Relaxed structures: Hf2ZrCN2

In Hf2ZrCN2, every Hf atom was replaced by Nb or Mo. Each began in the structure of Hf2ZrCN2, and the atoms and the lattice relaxed within its symmetry.

Hf2ZrCN2 (P3m1), relaxed in r2SCAN+SOC:
{"group": "P3m1", "cell": {"a": 3.247, "c": 7.944}, "sites": [["C", "1a", 0, 0, 0.4944], ["Hf", "1a", 0, 0, 0.9991], ["Hf", "1b", "1/3", "2/3", 0.3371], ["N", "1b", "1/3", "2/3", 0.8462], ["N", "1c", "2/3", "1/3", 0.1594], ["Zr", "1c", "2/3", "1/3", 0.6637]]}

Nb2ZrCN2 (P3m1), unstable to distortion according to a learned potential, relaxed in r2SCAN+SOC:
{"group": "P3m1", "cell": {"a": 3.183, "c": 7.784}, "sites": [["C", "1a", 0, 0, 0.4904], ["N", "1b", "1/3", "2/3", 0.8437], ["N", "1c", "2/3", "1/3", 0.1628], ["Nb", "1a", 0, 0, 0.0067], ["Nb", "1b", "1/3", "2/3", 0.3307], ["Zr", "1c", "2/3", "1/3", 0.6656]]}

Mo2ZrCN2 (P3m1), unstable to distortion according to a learned potential, relaxed in r2SCAN:
{"group": "P3m1", "cell": {"a": 3.111, "c": 7.798}, "sites": [["C", "1a", 0, 0, 0.4877], ["Mo", "1a", 0, 0, 0.0035], ["Mo", "1b", "1/3", "2/3", 0.3434], ["N", "1b", "1/3", "2/3", 0.8419], ["N", "1c", "2/3", "1/3", 0.1585], ["Zr", "1c", "2/3", "1/3", 0.665]]}

Mo2ZrCN2 (P3m1), unstable to distortion according to a learned potential, relaxed in PBEsol:
{"group": "P3m1", "cell": {"a": 3.089, "c": 7.729}, "sites": [["C", "1a", 0, 0, 0.4872], ["Mo", "1a", 0, 0, 0.0028], ["Mo", "1b", "1/3", "2/3", 0.3412], ["N", "1b", "1/3", "2/3", 0.8432], ["N", "1c", "2/3", "1/3", 0.1596], ["Zr", "1c", "2/3", "1/3", 0.6659]]}

Mo2ZrCN2 (P3m1), unstable to distortion according to a learned potential, relaxed in r2SCAN+SOC:
{"group": "P3m1", "cell": {"a": 3.111, "c": 7.797}, "sites": [["C", "1a", 0, 0, 0.4877], ["Mo", "1a", 0, 0, 0.0034], ["Mo", "1b", "1/3", "2/3", 0.3434], ["N", "1b", "1/3", "2/3", 0.8419], ["N", "1c", "2/3", "1/3", 0.1586], ["Zr", "1c", "2/3", "1/3", 0.665]]}

Mo2ZrCN2 (P3m1), held on the lattice of Hf2ZrCN2, relaxed in r2SCAN:
{"group": "P3m1", "cell": {"a": 3.248, "c": 7.946}, "sites": [["C", "1a", 0, 0, 0.4876], ["Mo", "1a", 0, 0, 0.0077], ["Mo", "1b", "1/3", "2/3", 0.3493], ["N", "1b", "1/3", "2/3", 0.8416], ["N", "1c", "2/3", "1/3", 0.1484], ["Zr", "1c", "2/3", "1/3", 0.6655]]}

Mo2ZrCN2 (P3m1), held on the lattice of Hf2ZrCN2, relaxed in PBEsol:
{"group": "P3m1", "cell": {"a": 3.228, "c": 7.885}, "sites": [["C", "1a", 0, 0, 0.4864], ["Mo", "1a", 0, 0, 0.0072], ["Mo", "1b", "1/3", "2/3", 0.3468], ["N", "1b", "1/3", "2/3", 0.8432], ["N", "1c", "2/3", "1/3", 0.15], ["Zr", "1c", "2/3", "1/3", 0.6664]]}

Mo2ZrCN2 (P3m1), held on the lattice of Hf2ZrCN2, relaxed in r2SCAN+SOC:
{"group": "P3m1", "cell": {"a": 3.247, "c": 7.944}, "sites": [["C", "1a", 0, 0, 0.4874], ["Mo", "1a", 0, 0, 0.0079], ["Mo", "1b", "1/3", "2/3", 0.3491], ["N", "1b", "1/3", "2/3", 0.8417], ["N", "1c", "2/3", "1/3", 0.1485], ["Zr", "1c", "2/3", "1/3", 0.6654]]}
